Relaxed structures: Cd2HgS2Se

One point defect at a time was put into Cd2HgS2Se: S vacancy (next to 3 Cd and 1 Hg); Hg interstitial; Li interstitial. The perfect cell has 36 atoms. Its lattice was held, and the atoms relaxed.

Cd2HgS2Se (Cm), relaxed in LDA:
{"group": "Cm", "cell": {"a": 13.732, "b": 4.146, "c": 5.849, "beta": 115.18}, "sites": [["Cd", "2a", 0.1616, 0.5, 0.6536], ["Cd", "2a", 0.3331, 0, 0.3478], ["Hg", "2a", 0.0054, 0, 0.9984], ["S", "2a", 0.0011, 0.5, 0.7485], ["S", "2a", 0.1666, 0, 0.4199], ["Se", "2a", 0.3322, 0.5, 0.0819]]}

A neutral S vacancy (next to 3 Cd and 1 Hg) in Cd2HgS2Se (Cm), 36-atom cell, relaxed in LDA:
35
Lattice="-6.8687 6.2183 -0.0032 6.8687 6.2183 0.0032 4.9904 0 -10.5797" pbc="T T T"
Hg 4.973 4.151 -10.518
Hg -1.86 6.218 -10.534
Hg 4.973 8.286 -10.518
S 4.267 2.062 -9.222
S 4.356 6.218 -9.187
S 4.267 10.375 -9.222
Cd 1.86 6.218 -8.861
Cd 8.632 4.192 -8.817
Cd 8.632 8.245 -8.817
Se 1.112 4.175 -7.434
Se 1.112 8.262 -7.434
Se 8.262 6.218 -7.26
Cd 5.408 2.085 -7.011
Cd 5.648 6.218 -7.013
Cd 5.408 10.352 -7.011
S 4.949 4.161 -5.712
S 4.949 8.276 -5.712
Hg -3.14 6.218 -5.49
Hg 2.454 4.085 -5.123
Hg 2.454 8.352 -5.123
S 2.031 1.867 -4.077
S 2.031 10.57 -4.077
S 1.731 6.218 -3.97
Cd -0.435 1.997 -3.68
Cd -0.435 10.44 -3.68
Cd -0.771 6.218 -3.619
Se -1.266 4.068 -2.269
Se -1.266 8.368 -2.269
Se 5.568 6.218 -2.229
Cd 3.006 2.084 -1.798
Cd 2.975 6.218 -1.772
Cd 3.006 10.352 -1.798
S 2.461 4.138 -0.452
S -4.374 6.218 -0.461
S 2.461 8.299 -0.452

A neutral Hg interstitial in Cd2HgS2Se (Cm), 36-atom cell, relaxed in LDA:
37
Lattice="-6.8687 6.2183 -0.0032 6.8687 6.2183 0.0032 4.9904 0 -10.5797" pbc="T T T"
Hg 2.957 4.445 -10.059
S 4.399 10.259 -9.263
S 4.469 1.818 -9.221
S 4.27 6.468 -9.042
Cd 1.905 2.134 -8.931
Cd 8.844 4.235 -8.87
Cd 1.722 6.532 -8.663
Se 8.145 6.306 -7.503
Se 1.182 4.233 -7.44
Se 1.187 8.569 -7.3
Cd 5.504 2.091 -7.001
Cd 5.599 6.207 -7.018
Cd 5.508 10.346 -7.05
S -1.848 6.209 -5.782
S 5.047 8.284 -5.755
S 5.022 4.166 -5.732
Hg 2.561 4.152 -5.25
Hg -4.282 6.203 -5.243
Hg 2.659 8.353 -5.117
S 1.975 2.069 -3.983
S 1.965 6.241 -3.992
S 1.951 10.419 -3.875
Cd -0.483 6.198 -3.72
Cd 6.392 8.204 -3.701
Cd -0.53 10.36 -3.629
Se -1.084 4.092 -2.383
Se -1.162 8.246 -2.305
Se 5.654 6.202 -2.241
Cd 3.093 6.245 -1.806
Cd -3.683 8.243 -1.834
Cd -3.701 4.153 -1.717
S 2.731 4.13 -0.519
S 2.493 8.248 -0.512
S -4.326 6.313 -0.429
Hg 0.436 3.481 -0.232
Hg 0.074 8.164 -0.02
Hg 0.115 12.204 -0.008

A neutral Li interstitial in Cd2HgS2Se (Cm), 36-atom cell, relaxed in LDA:
37
Lattice="-6.8687 6.2183 -0.0032 6.8687 6.2183 0.0032 4.9904 0 -10.5797" pbc="T T T"
Hg 5.012 8.235 -10.562
Hg 5.047 4.087 -10.536
Hg -1.821 6.165 -10.54
S 4.395 2.017 -9.27
S 4.367 6.161 -9.281
S 4.367 10.309 -9.281
Cd 1.908 6.185 -8.971
Cd 8.806 8.235 -9.006
Cd 1.908 10.285 -8.971
Se 1.252 4.081 -7.538
Se 8.12 6.171 -7.535
Se 1.267 8.235 -7.539
Cd 5.52 6.117 -7.104
Cd -1.295 8.235 -7.091
Cd 5.52 10.353 -7.104
Li 0.696 2.017 -6.153
S 5.045 4.074 -5.785
S -1.824 6.178 -5.788
S 5.114 8.235 -5.781
Hg 2.575 8.235 -5.274
Hg 2.618 4.158 -5.222
Hg -4.251 6.094 -5.225
S 1.838 2.017 -4.021
S 1.906 6.188 -3.974
S 1.906 10.282 -3.974
Cd -0.557 6.171 -3.644
Cd -0.557 10.3 -3.644
Cd 6.223 8.235 -3.494
Se -1.27 8.235 -2.265
Se -1.268 4.136 -2.219
Se 5.601 6.115 -2.216
Cd 3.049 2.017 -1.802
Cd 3.047 6.163 -1.766
Cd 3.047 10.307 -1.766
S 2.504 4.081 -0.511
S -4.365 6.171 -0.514
S 2.486 8.235 -0.506
